MgCoTi4O8 (F-43m)

MgCoTi4O8 was derived from MgNiCr4O8 (I-4m2; itself made from NiCr2O4 by substitution) by replacing Cr by Ti, then replacing Ni by Co.

VASP relaxed the cell in PBEsol, with PBE PAW potentials (O, Mg, Ti_sv, Co), a 520 eV cutoff, Gaussian smearing of 0.1 eV. A copy was also relaxed with the machine-learned potential MACE-MPA-0.

Computing times, on virtual CPUs of a shared server
Method | k-points | One run
PBEsol (VASP) | 7×7×7 | 2.1 min on 4 CPUs
MACE-MPA-0 | n/a | under 1 s on 1 CPU
One run is the wall time to compute the 14-atom cell from scratch, at fixed geometry with those k-points, plus any analysis of its bands, orbitals and charges, which differs between methods.

The density of states is a broadened average over interpolated bands, and can be 20% or more from the value at the Fermi level itself. PBEsol often misses the gap of magnetic compounds like this one. The spins were started parallel, and another order may lie lower.

data_MgCoTi4O8
_symmetry_space_group_name_H-M 'F-43m'
_symmetry_Int_Tables_number 216
_cell_length_a 8.395
_cell_length_b 8.395
_cell_length_c 8.395
_cell_angle_alpha 90
_cell_angle_beta 90
_cell_angle_gamma 90
loop_
_atom_site_label
_atom_site_fract_x
_atom_site_fract_y
_atom_site_fract_z
O1 0.1178 0.1178 0.3822
O2 0.1353 0.1353 0.8647
Mg1 0 0 0
Ti1 0.1221 0.1221 0.6221
Co1 0.25 0.25 0.25

Property | PBEsol | MACE-MPA-0
Formation energy (eV/atom) | −2.684 | n/a
Spin moment per atom (μB) | 0.07 | n/a
Volume per atom (Å³) | 10.56 | 11.17
Bulk modulus (GPa) | n/a | 181
Density of states within 0.4 eV of E_F (states/eV per atom) | 0.61 | n/a

It has no band gap in PBEsol, and the states at the Fermi level are mainly Ti d and Co d. In Quantum ESPRESSO, PBEsol converged to another spin state.

At 0 K, MACE-MPA-0 finds no imaginary vibration at the zone centre.